Relaxed structures: CrTaN2

Films of CrTaN2 with (010) faces were cut to different thicknesses. Each has the bulk's composition, and bare surfaces. Indices refer to the conventional cell of the ordered crystal (Cm). On the tetragonal axes of the simpler crystal in which Cr and Ta aren't told apart, (010) is of the type {110}. The in-plane lattice was held at the bulk's, and all atoms relaxed.

The (010) surface of CrTaN2 (Cm), 4.1 Å film, spin-polarized, not the ground state, relaxed in PBEsol:
8
Lattice="5.5252 -0.0637 0 -1.5195 3.8474 0 0 0 15.0689" pbc="T T F"
N -0.164 3.272 6.415
N 4.183 0.517 6.471
Ta 0.523 1.319 6.577
Cr 3.469 2.46 6.714
Cr 4.229 0.536 8.355
Ta -0.237 3.243 8.492
N 3.423 2.441 8.598
N 0.596 1.348 8.654

The (010) surface of CrTaN2 (Cm), 6.2 Å film, spin-polarized, not the ground state, relaxed in PBEsol:
12
Lattice="5.5252 -0.0637 0 -1.5195 3.8474 0 0 0 17.1379" pbc="T T F"
N -0.182 3.264 6.368
N 4.197 0.524 6.573
Ta 0.495 1.308 6.603
Cr 3.535 2.484 6.814
Cr 3.951 0.426 8.569
N 0.687 1.384 8.569
N 3.345 2.41 8.569
Ta -0.04 3.321 8.569
Cr 3.535 2.484 10.324
Ta 0.495 1.308 10.535
N 4.197 0.524 10.565
N -0.182 3.264 10.77
